Relaxed structures: ZrTaC2

In ZrTaC2, every Zr atom was replaced by Ti or Hf. Each began in the structure of ZrTaC2, and the atoms and the lattice relaxed within its symmetry.

TiTaC2 (R-3m), held on the lattice of ZrTaC2, relaxed in PBEsol (GPAW):
{"group": "R-3m", "cell": {"a": 3.208, "c": 15.799}, "sites": [["C", "6c", 0, 0, 0.25], ["Ta", "3a", 0, 0, 0], ["Ti", "3b", 0, 0, 0.5]]}
